Relaxed structures: InGa2AlP4

Biaxial strain was applied to InGa2AlP4 in the (001) plane. Positive strain is tensile. The atoms and the rest of the lattice relaxed, so that the only stress is the imposed one.

InGa2AlP4 (P-42m), relaxed in MS2 (GPAW):
{"group": "P-42m", "cell": {"a": 5.583, "c": 5.592}, "sites": [["Al", "1c", 0, 0, 0.5], ["Ga", "2e", 0, 0.5, 0], ["In", "1b", 0.5, 0.5, 0.5], ["P", "4n", 0.2395, 0.2395, 0.758]]}

InGa2AlP4 (P-42m), -0.5% biaxial strain in the (001) plane, relaxed in r2SCAN (VASP):
{"group": "P-42m", "cell": {"a": 5.534, "c": 5.606}, "sites": [["Al", "1c", 0, 0, 0.5], ["Ga", "2e", 0, 0.5, 0], ["In", "1b", 0.5, 0.5, 0.5], ["P", "4n", 0.2393, 0.2393, 0.7602]]}

InGa2AlP4 (P-42m), -0.5% biaxial strain in the (001) plane, relaxed in PBEsol (Quantum ESPRESSO):
{"group": "P-42m", "cell": {"a": 5.516, "c": 5.595}, "sites": [["Al", "1c", 0, 0, 0.5], ["Ga", "2e", 0, 0.5, 0], ["In", "1b", 0.5, 0.5, 0.5], ["P", "4n", 0.2396, 0.2396, 0.7604]]}

InGa2AlP4 (P-42m), -0.5% biaxial strain in the (001) plane, relaxed in MS2 (GPAW):
{"group": "P-42m", "cell": {"a": 5.556, "c": 5.619}, "sites": [["Al", "1c", 0, 0, 0.5], ["Ga", "2e", 0, 0.5, 0], ["In", "1b", 0.5, 0.5, 0.5], ["P", "4n", 0.2394, 0.2394, 0.758]]}

InGa2AlP4 (P-42m), +0.5% biaxial strain in the (001) plane, relaxed in r2SCAN (VASP):
{"group": "P-42m", "cell": {"a": 5.589, "c": 5.554}, "sites": [["Al", "1c", 0, 0, 0.5], ["Ga", "2e", 0, 0.5, 0], ["In", "1b", 0.5, 0.5, 0.5], ["P", "4n", 0.2394, 0.2394, 0.76]]}

InGa2AlP4 (P-42m), +0.5% biaxial strain in the (001) plane, relaxed in PBEsol (Quantum ESPRESSO):
{"group": "P-42m", "cell": {"a": 5.572, "c": 5.541}, "sites": [["Al", "1c", 0, 0, 0.5], ["Ga", "2e", 0, 0.5, 0], ["In", "1b", 0.5, 0.5, 0.5], ["P", "4n", 0.2398, 0.2398, 0.7603]]}

InGa2AlP4 (P-42m), +0.5% biaxial strain in the (001) plane, relaxed in MS2 (GPAW):
{"group": "P-42m", "cell": {"a": 5.611, "c": 5.565}, "sites": [["Al", "1c", 0, 0, 0.5], ["Ga", "2e", 0, 0.5, 0], ["In", "1b", 0.5, 0.5, 0.5], ["P", "4n", 0.2396, 0.2396, 0.7579]]}

InGa2AlP4 (P-42m), +1% biaxial strain in the (001) plane, relaxed in r2SCAN (VASP):
{"group": "P-42m", "cell": {"a": 5.617, "c": 5.529}, "sites": [["Al", "1c", 0, 0, 0.5], ["Ga", "2e", 0, 0.5, 0], ["In", "1b", 0.5, 0.5, 0.5], ["P", "4n", 0.2395, 0.2395, 0.7599]]}

InGa2AlP4 (P-42m), +1% biaxial strain in the (001) plane, relaxed in PBEsol (Quantum ESPRESSO):
{"group": "P-42m", "cell": {"a": 5.599, "c": 5.513}, "sites": [["Al", "1c", 0, 0, 0.5], ["Ga", "2e", 0, 0.5, 0], ["In", "1b", 0.5, 0.5, 0.5], ["P", "4n", 0.2399, 0.2399, 0.7602]]}

InGa2AlP4 (P-42m), +1% biaxial strain in the (001) plane, relaxed in MS2 (GPAW):
{"group": "P-42m", "cell": {"a": 5.639, "c": 5.537}, "sites": [["Al", "1c", 0, 0, 0.5], ["Ga", "2e", 0, 0.5, 0], ["In", "1b", 0.5, 0.5, 0.5], ["P", "4n", 0.2396, 0.2396, 0.7578]]}

InGa2AlP4 (P-42m), +1% biaxial strain in the (001) plane, other dimensions held, relaxed in r2SCAN (VASP):
{"group": "P-42m", "cell": {"a": 5.617, "c": 5.58}, "sites": [["Al", "1c", 0, 0, 0.5], ["Ga", "2e", 0, 0.5, 0], ["In", "1b", 0.5, 0.5, 0.5], ["P", "4n", 0.2395, 0.2395, 0.7599]]}

InGa2AlP4 (P-42m), +1% biaxial strain in the (001) plane, other dimensions held, relaxed in PBEsol (Quantum ESPRESSO):
{"group": "P-42m", "cell": {"a": 5.599, "c": 5.568}, "sites": [["Al", "1c", 0, 0, 0.5], ["Ga", "2e", 0, 0.5, 0], ["In", "1b", 0.5, 0.5, 0.5], ["P", "4n", 0.2399, 0.2399, 0.7602]]}

InGa2AlP4 (P-42m), +1% biaxial strain in the (001) plane, other dimensions held, relaxed in MS2 (GPAW):
{"group": "P-42m", "cell": {"a": 5.639, "c": 5.592}, "sites": [["Al", "1c", 0, 0, 0.5], ["Ga", "2e", 0, 0.5, 0], ["In", "1b", 0.5, 0.5, 0.5], ["P", "4n", 0.2396, 0.2396, 0.7578]]}
